Relaxed structures: Pt3NiSi4

In Pt3NiSi4, one Si atom in 16 (next to 2 Ni and 4 Pt) was replaced by Al or Ge. All runs used one cell of 32 atoms, in which the atoms and the lattice relaxed.

Pt3NiSi4 (Pm), relaxed in PBEsol:
{"group": "Pm", "cell": {"a": 5.425, "b": 3.559, "c": 5.858, "beta": 90.22}, "sites": [["Ni", "1a", 0.0027, 0, 0.8042], ["Pt", "1a", 0.5039, 0, 0.6966], ["Pt", "1b", 0.5009, 0.5, 0.3089], ["Pt", "1b", 0.9981, 0.5, 0.1815], ["Si", "1a", 0.1662, 0, 0.4282], ["Si", "1a", 0.6854, 0, 0.0777], ["Si", "1b", 0.3105, 0.5, 0.906], ["Si", "1b", 0.8323, 0.5, 0.5968]]}

Al substituting for Si (next to 2 Ni and 4 Pt) in Pt3NiSi4 (Pm), 1 in 16, relaxed in PBEsol:
32
Lattice="-5.4236 0 -5.8659 5.4619 0 -5.9021 5.4428 -7.0818 -0.0181" pbc="T T T"
Pt 2.759 -1.789 -9.977
Pt 2.774 -5.311 -9.935
Si 0.947 -3.55 -9.268
Si 6.386 -7.08 -9.236
Si -0.874 -1.765 -8.282
Si 4.568 -1.776 -8.3
Si 4.561 -5.311 -8.238
Pt 2.75 -3.536 -7.665
Pt 2.811 -0.061 -7.708
Pt -2.693 -0.005 -7.647
Ni 5.447 -3.5 -7.052
Ni 0.054 -3.543 -7.041
Ni 0.005 -0.04 -7.034
Al 7.161 -5.311 -6.489
Si 1.701 -5.311 -6.43
Si 1.707 -1.754 -6.428
Si 9.18 -7.06 -5.48
Si -1.705 -3.563 -5.443
Si 3.745 -3.539 -5.438
Si -1.698 -0.002 -5.42
Pt 0.012 -5.311 -4.796
Pt 5.419 -5.311 -4.802
Pt 0.002 -1.789 -4.813
Pt 5.445 -1.752 -4.831
Pt 2.724 -5.311 -4.069
Pt 2.74 -1.752 -4.093
Si 6.371 -7.073 -3.402
Si 0.925 -3.543 -3.334
Si 4.512 -5.311 -2.38
Pt 2.792 -3.48 -1.824
Ni 5.478 -7.079 -1.176
Si 1.688 -1.787 -0.544

Ge substituting for Si (next to 2 Ni and 4 Pt) in Pt3NiSi4 (Pm), 1 in 16, relaxed in PBEsol:
32
Lattice="-5.4204 0 -5.8603 5.4518 0 -5.8902 5.4361 -7.1241 -0.015" pbc="T T T"
Pt 2.752 -1.805 -9.954
Pt 2.766 -5.343 -9.922
Si 0.935 -3.559 -9.235
Si 0.935 -0.004 -9.23
Si -0.887 -1.783 -8.256
Si 4.549 -1.779 -8.271
Si 4.543 -5.343 -8.249
Pt 2.751 -7.118 -7.657
Pt 2.751 -3.569 -7.657
Pt 2.799 -0.047 -7.695
Ni 0.045 -3.565 -7.024
Ni 5.444 -3.529 -7.048
Ni 0.008 -0.033 -7.033
Ge 7.1 -5.343 -6.483
Si 1.703 -5.343 -6.42
Si 1.704 -1.779 -6.432
Si 9.186 -7.119 -5.452
Si -1.686 -3.568 -5.422
Si 3.733 -3.555 -5.423
Si -1.703 -0.007 -5.408
Pt 0.004 -5.343 -4.801
Pt 5.409 -5.343 -4.758
Pt 0.005 -1.784 -4.809
Pt 5.441 -1.778 -4.824
Pt 2.722 -5.343 -4.064
Pt 2.736 -1.757 -4.079
Si 0.919 -3.558 -3.355
Si 0.919 -0.003 -3.36
Si 4.522 -5.343 -2.373
Pt 2.783 -3.515 -1.819
Ni 5.466 -7.122 -1.163
Si 1.688 -1.783 -0.557
